Relaxed structures: ScBi2FeO6

A uniaxial stress strained ScBi2FeO6 along [0001]. Positive strain is tensile. The atoms and the rest of the lattice relaxed, so that the only stress is the imposed one.

ScBi2FeO6 (R3), -1.2% uniaxial strain along [0001], spin-polarized, relaxed in PBEsol (VASP):
{"group": "R3", "cell": {"a": 5.656, "c": 13.901}, "sites": [["Bi", "3a", 0, 0, 0.0029], ["Bi", "3a", 0, 0, 0.5001], ["Fe", "3a", 0, 0, 0.2768], ["O", "9b", 0.0144, 0.5864, 0.5489], ["O", "9b", 0.0272, 0.4285, 0.047], ["Sc", "3a", 0, 0, 0.7785]]}

ScBi2FeO6 (R3), +1.2% uniaxial strain along [0001], spin-polarized, relaxed in PBEsol (VASP):
{"group": "R3", "cell": {"a": 5.632, "c": 14.239}, "sites": [["Bi", "3a", 0, 0, 0.5026], ["Bi", "3a", 0, 0, 0.9999], ["Fe", "3a", 0, 0, 0.7225], ["O", "9b", 0.0957, 0.3592, 0.2858], ["O", "9b", 0.0958, 0.7487, 0.7837], ["Sc", "3a", 0, 0, 0.2205]]}

ScBi2FeO6 (R3), +2.4% uniaxial strain along [0001], spin-polarized, relaxed in PBEsol (VASP):
{"group": "R3", "cell": {"a": 5.621, "c": 14.408}, "sites": [["Bi", "3a", 0, 0, 0.4961], ["Bi", "3a", 0, 0, 0.9987], ["Fe", "3a", 0, 0, 0.2778], ["O", "9b", 0.0133, 0.5837, 0.55], ["O", "9b", 0.0252, 0.4291, 0.0479], ["Sc", "3a", 0, 0, 0.7799]]}

ScBi2FeO6 (R3), +2.4% uniaxial strain along [0001], other dimensions held, spin-polarized, relaxed in PBEsol (VASP):
{"group": "R3", "cell": {"a": 5.644, "c": 14.408}, "sites": [["Bi", "3a", 0, 0, 0.0017], ["Bi", "3a", 0, 0, 0.5046], ["Fe", "3a", 0, 0, 0.7225], ["O", "9b", 0.0962, 0.3585, 0.2852], ["O", "9b", 0.0972, 0.7504, 0.7831], ["Sc", "3a", 0, 0, 0.2202]]}
